Relaxed structures: W3S5Te

Biaxial strain was applied to a sheet of W3S5Te in its plane. Positive strain is tensile. Only the atoms relaxed in the strained cells.

A sheet of W3S5Te, -0.75% biaxial strain in its plane, relaxed in PBEsol (GPAW):
9
Lattice="8.3601 -0.0011 0 -0.6042 3.1216 0 0 0 16.5541" pbc="T T F"
S 0.696 1.754 6.517
S 6.042 2.789 6.497
S 3.663 0.709 6.595
W 7.245 1.402 8.049
W 1.842 0.357 8.11
W 4.292 2.45 8.108
S 0.626 1.74 9.644
S 6.101 2.8 9.627
Te 3.663 0.709 10.074

A sheet of W3S5Te, +0.75% biaxial strain in its plane, relaxed in PBEsol (GPAW):
9
Lattice="8.4865 -0.0011 0 -0.6133 3.1687 0 0 0 16.5541" pbc="T T F"
S 0.703 1.78 6.532
S 6.137 2.832 6.513
S 3.717 0.719 6.618
W 1.862 0.36 8.109
W 7.356 1.424 8.051
W 4.364 2.488 8.108
S 0.635 1.767 9.628
S 6.195 2.843 9.612
Te 3.718 0.72 10.049

A sheet of W3S5Te, +1.5% biaxial strain in its plane, relaxed in PBEsol (GPAW):
9
Lattice="8.5496 -0.0011 0 -0.6179 3.1923 0 0 0 16.5541" pbc="T T F"
S 0.706 1.793 6.54
S 6.185 2.853 6.521
S 3.744 0.725 6.629
W 1.872 0.362 8.109
W 7.411 1.434 8.052
W 4.4 2.508 8.108
S 0.639 1.78 9.621
S 6.242 2.864 9.605
Te 3.746 0.725 10.036
